Relaxed structures: TiCrN2

The Ti and Cr atoms of TiCrN2 were arranged in different patterns on the sites that they share. All patterns used one cell of 12 atoms with 6 of these sites, and the atoms and the lattice relaxed.

TiCrN2 (P3m1), spin-polarized, relaxed in PBEsol (VASP):
{"group": "P3m1", "cell": {"a": 2.963, "c": 13.998}, "sites": [["Cr", "1a", 0, 0, 0.5069], ["Cr", "1c", "2/3", "1/3", 0.3374], ["Cr", "1c", "2/3", "1/3", 0.8346], ["N", "1a", 0, 0, 0.2602], ["N", "1a", 0, 0, 0.7545], ["N", "1b", "1/3", "2/3", 0.421], ["N", "1b", "1/3", "2/3", 0.9143], ["N", "1c", "2/3", "1/3", 0.087], ["N", "1c", "2/3", "1/3", 0.5826], ["Ti", "1a", 0, 0, 0.9992], ["Ti", "1b", "1/3", "2/3", 0.1758], ["Ti", "1b", "1/3", "2/3", 0.6678]]}
